Relaxed structures: SiO2

The crystal structure of SiO2 was changed from C2221 to fluorite, P6222 or P3221. The composition was held, and the atoms and the lattice relaxed within each structure's symmetry.

SiO2 (C2221), relaxed in PW91 (Quantum ESPRESSO):
{"group": "C222_1", "cell": {"a": 5.033, "b": 8.887, "c": 8.379}, "sites": [["O", "4a", 0.167, 0.5, 0.5], ["O", "4b", 0, 0.3433, 0.25], ["O", "8c", 0.1833, 0.2823, 0.9595], ["Si", "8c", 0.0732, 0.3355, 0.4373]]}

SiO2 (Fm-3m), unstable to distortion according to a learned potential, relaxed in PBE (VASP):
{"group": "Fm-3m", "cell": {"a": 4.583}, "sites": [["O", "8c", 0.25, 0.25, 0.25], ["Si", "4a", 0, 0, 0]]}

SiO2 (Fm-3m), unstable to distortion according to a learned potential, relaxed in PW91 (Quantum ESPRESSO):
{"group": "Fm-3m", "cell": {"a": 4.574}, "sites": [["O", "8c", 0.25, 0.25, 0.25], ["Si", "4a", 0, 0, 0]]}

SiO2 (P6222), unstable to distortion according to a learned potential, relaxed in PBE (VASP):
{"group": "P6_222", "cell": {"a": 5.107, "c": 5.588}, "sites": [["O", "6j", 0.2083, 0.4165, 0.5], ["Si", "3c", 0, 0.5, "2/3"]]}

SiO2 (P6222), unstable to distortion according to a learned potential, relaxed in PW91 (Quantum ESPRESSO):
{"group": "P6_222", "cell": {"a": 5.1, "c": 5.58}, "sites": [["O", "6j", 0.2083, 0.4167, 0.5], ["Si", "3c", 0, 0.5, "2/3"]]}

SiO2 (P3221), relaxed in PW91 (Quantum ESPRESSO):
{"group": "P3_221", "cell": {"a": 5.034, "c": 5.52}, "sites": [["O", "6c", 0.1651, 0.7495, 0.5342], ["Si", "3a", 0, 0.4793, "1/3"]]}
